Relaxed structures: WMoTe4

Biaxial strain was applied to WMoTe4 in the (0001) plane. Positive strain is tensile. The atoms and the rest of the lattice relaxed, so that the only stress is the imposed one.

WMoTe4 (P-6m2), -3% biaxial strain in the (0001) plane, relaxed in rev-vdW-DF2 (VASP):
{"group": "P-6m2", "cell": {"a": 3.429, "c": 14.31}, "sites": [["Mo", "1a", 0, 0, 0], ["Te", "2g", 0, 0, 0.3695], ["Te", "2h", "1/3", "2/3", 0.1297], ["W", "1d", "1/3", "2/3", 0.5]]}

WMoTe4 (P-6m2), +3% biaxial strain in the (0001) plane, other dimensions held, relaxed in rev-vdW-DF2 (VASP):
{"group": "P-6m2", "cell": {"a": 3.641, "c": 14.09}, "sites": [["Mo", "1a", 0, 0, 0], ["Te", "2g", 0, 0, 0.3733], ["Te", "2h", "1/3", "2/3", 0.1263], ["W", "1d", "1/3", "2/3", 0.5]]}
